Relaxed structures: GaB2NAs2

In GaB2NAs2, every As atom was replaced by P or Sb. Each began in the structure of GaB2NAs2, and the atoms and the lattice relaxed within its symmetry.

GaB2NAs2 (P3m1), relaxed in PBEsol+D4+SOC (our DFT code):
{"group": "P3m1", "cell": {"a": 3.297, "c": 8.139}, "sites": [["As", "1a", 0, 0, 0.9842], ["As", "1c", "2/3", "1/3", 0.3214], ["B", "1a", 0, 0, 0.2353], ["B", "1b", "1/3", "2/3", 0.8898], ["Ga", "1c", "2/3", "1/3", 0.6205], ["N", "1b", "1/3", "2/3", 0.6986]]}

GaB2NP2 (P3m1), relaxed in PBEsol+D4+SOC (our DFT code):
{"group": "P3m1", "cell": {"a": 3.178, "c": 7.884}, "sites": [["B", "1a", 0, 0, 0.2346], ["B", "1b", "1/3", "2/3", 0.8979], ["Ga", "1c", "2/3", "1/3", 0.6138], ["N", "1b", "1/3", "2/3", 0.6997], ["P", "1a", 0, 0, 0.9877], ["P", "1c", "2/3", "1/3", 0.3164]]}

GaB2NSb2 (P3m1), relaxed in PBEsol (VASP):
{"group": "P3m1", "cell": {"a": 3.563, "c": 8.804}, "sites": [["B", "1a", 0, 0, 0.2358], ["B", "1b", "1/3", "2/3", 0.8739], ["Ga", "1c", "2/3", "1/3", 0.6325], ["N", "1b", "1/3", "2/3", 0.699], ["Sb", "1a", 0, 0, 0.98], ["Sb", "1c", "2/3", "1/3", 0.3288]]}

GaB2NSb2 (P3m1), relaxed in PBEsol+D4+SOC (our DFT code):
{"group": "P3m1", "cell": {"a": 3.532, "c": 8.732}, "sites": [["B", "1a", 0, 0, 0.2358], ["B", "1b", "1/3", "2/3", 0.8744], ["Ga", "1c", "2/3", "1/3", 0.6323], ["N", "1b", "1/3", "2/3", 0.6981], ["Sb", "1a", 0, 0, 0.9804], ["Sb", "1c", "2/3", "1/3", 0.3291]]}

GaB2NSb2 (P3m1), held on the lattice of GaB2NAs2, relaxed in r2SCAN (our DFT code):
{"group": "P3m1", "cell": {"a": 3.326, "c": 8.197}, "sites": [["B", "1a", 0, 0, 0.2371], ["B", "1b", "1/3", "2/3", 0.8749], ["Ga", "1c", "2/3", "1/3", 0.632], ["N", "1b", "1/3", "2/3", 0.6897], ["Sb", "1a", 0, 0, 0.9822], ["Sb", "1c", "2/3", "1/3", 0.3341]]}

GaB2NSb2 (P3m1), held on the lattice of GaB2NAs2, relaxed in PBEsol (VASP):
{"group": "P3m1", "cell": {"a": 3.322, "c": 8.199}, "sites": [["B", "1a", 0, 0, 0.237], ["B", "1b", "1/3", "2/3", 0.8729], ["Ga", "1c", "2/3", "1/3", 0.6329], ["N", "1b", "1/3", "2/3", 0.6891], ["Sb", "1a", 0, 0, 0.9824], ["Sb", "1c", "2/3", "1/3", 0.3356]]}

GaB2NSb2 (P3m1), held on the lattice of GaB2NAs2, relaxed in PBEsol+D4+SOC (our DFT code):
{"group": "P3m1", "cell": {"a": 3.297, "c": 8.139}, "sites": [["B", "1a", 0, 0, 0.2369], ["B", "1b", "1/3", "2/3", 0.8735], ["Ga", "1c", "2/3", "1/3", 0.6328], ["N", "1b", "1/3", "2/3", 0.6888], ["Sb", "1a", 0, 0, 0.9827], ["Sb", "1c", "2/3", "1/3", 0.3353]]}
